Sr5Cr3O10 (I4/mmm)

The starting structure is that of Sr5Ni2BiO10 (I4/mmm), with Bi replaced by Cr, and Ni replaced by Cr.

Method
VASP relaxed the atoms and the lattice in PBE+U, with PBE PAW potentials (O, Cr_pv, Sr_sv), a 520 eV cutoff, Gaussian smearing of 0.05 eV, U = 3.7 eV on Cr d and 4×4×4 k-points along the computed cell's own vectors. r2SCAN was run once at that geometry, with no U, from the same starting spins. Its potential for Cr has the 3p shell in the core. The spins are collinear and spin–orbit coupling is left out, so no moment has an orbital part. An atom's moment is the part within a sphere round it, so the atoms' moments needn't add up to the cell's. In a test, such moments on V to Ni lay typically 0.2 to 0.4 μB from measured ordered moments. In a test, a search of spin orders like the one below ended with antiparallel spins for three in four known antiferromagnets, and with parallel ones for seven in eight ferromagnets.

Computing times, on virtual CPUs of a shared Intel Xeon server
Method | k-points | Work | Runs | Total CPU time
PBE+U (VASP) | 4×4×4 | 1 cell of 18 atoms, relaxed | 10 | 2.5 h
r2SCAN (VASP) | 4×4×4 | 1 cell of 18 atoms, fixed geometry | 1 | 31 min
A total includes any relaxation, mostly from another method's geometry, and further runs for band edges, spin states, other properties or references, whose cells and meshes can differ.

A machine-learned potential finds that the relaxed structure, once disturbed, distorts and gains about 103 meV per atom or more. In a metal, r2SCAN tends to overstate moments. The PBE+U formation energy is against the pure elements, each relaxed by the same method but with no U on Cr. It includes the fitted corrections of Wang et al. (2021) that the Materials Project uses: −0.687 eV for each O and −1.999 eV for each Cr. In a test on known compounds, such values lay typically 0.05 eV per atom from measured enthalpies, and over 0.18 in one case of ten. It doesn't show whether the crystal is stable against other compounds.

Structure
The crystal is tetragonal, I4/mmm (No. 139), with a = 5.352 Å, c = 17.489 Å. These and the sites are of the conventional cell, and the computed one has 18 atoms.

Element | Site | Position | Spin moment in PBE+U (μB) | Spin moment in r2SCAN (μB)
O | 8f | 1/4, 1/4, 1/4 | −0.04 | −0.02
O | 4e | 0, 0, 0.1369 | −0.01 | 0.01
O | 4e | 0, 0, 0.3835 | 0.00 | −0.02
O | 4c | 0, 1/2, 0 | 0.12 | 0.10
Cr | 4e | 0, 0, 0.2480 | 2.32 | 2.22
Cr | 2b | 0, 0, 1/2 | −3.50 | −3.42
Sr | 2a | 0, 0, 0 | −0.01 | 0.00
Sr | 8g | 0, 1/2, 0.1417 | 0.00 | 0.00

Results
Net spin moment of the 18-atom cell: PBE+U gives 1.12 μB, r2SCAN gives 1.09 μB
Formation energy: PBE+U gives −2.647 eV/atom
Volume: PBE+U gives 13.92 Å³ per atom

In PBE+U the state given has antiparallel spins that don't cancel, and no gap or one of under 0.1 eV. Its spins started with sizes of 4 μB on Cr. The crystal was first relaxed from a start with parallel spins, and two other patterns of signs were then tried at that geometry. The lower lay 5 meV per atom of Cr below the first state, so it was relaxed in its turn and is the one given. The first had parallel spins, with a net moment of 8.00 μB for this cell. So small a difference leaves the true order open. The relaxation kept the symmetry of the atoms and their starting spins. Any distortions of under 0.02 Å were then averaged out.